RbK3I4Br2Cl2 (P1)

This crystal was derived from RbICl (P-1) by making a 1 + 1 superlattice of Cl and Br (100) planes (on the ordered crystal's own axes), then replacing 75% of the Rb by K in an ordered pattern.

How was it computed?
Structure relaxed by PBEsol in our DFT code. Relaxed separately: the hybrid HSE06 (our DFT code) and the machine-learned potential PET-MAD-S 1.6.

Computing times, on virtual CPUs of a shared AMD EPYC server
Method | k-points | One run
PBEsol (our DFT code) | 4×4×2 | 96 s on 1 CPU
r2SCAN (our DFT code) | 4×4×2 | 70 s on 1 CPU
MGGAC (VASP) | 4×4×2 | not given
HSE06 (our DFT code) | 3×3×2 | 2 min on 2 CPUs
PET-MAD-S 1.6 | n/a | under 1 s on 1 CPU
One run is the wall time to compute the 12-atom cell from scratch, at fixed geometry with those k-points, plus any analysis of its bands, orbitals and charges, which differs between methods. Semilocal runs correct the energies, forces and stresses of HSE06 (our DFT code) for a coarse k-mesh, and a single run's time leaves them out.

Spin-orbit coupling is left out of the properties listed below, though the crystal holds I. The formation energy's elemental references include the Br2 molecule and the I2 molecule. The HSE06 k-mesh is coarse, which can put its gap about 0.05 eV off.

Where are the atoms?
Triclinic, P1 (No. 1), with a = 6.453 Å, b = 6.458 Å, c = 11.529 Å, α = 80.7°, β = 82.9°, γ = 89.8°
Br (0.020, 0.795, 0.8734), (0.519, 0.297, 0.8706)
Cl (0.476, 0.716, 0.1232), (0.973, 0.210, 0.1222)
Rb (0.455, 0.208, 0.1722)
K (0.960, 0.707, 0.1619), (0.027, 0.300, 0.8446), (0.528, 0.803, 0.8439)
I (0.180, 0.758, 0.6123), (0.686, 0.265, 0.6118), (0.333, 0.716, 0.3821), (0.842, 0.225, 0.3817)

What does the calculation predict?
Property | Method and value
Band gap (eV) | PBEsol gives 1.88, HSE06 gives 2.92
Formation energy (eV/atom) | PBEsol gives −1.371, HSE06 gives −1.370, PET-MAD-S 1.6 gives −1.520
Volume per atom (Å³) | PBEsol gives 39.20, HSE06 gives 42.13, PET-MAD-S 1.6 gives 40.40
Mean static permittivity | PBEsol gives 8.7

In PBEsol the gap is nearly direct in this ordered cell; the valence edge is mainly I p; the conduction edge is mainly I p.

What is known of its stability?
At 0 K, PBEsol finds no imaginary vibration at the zone centre, though HSE06 finds almost no stiffness against one strain.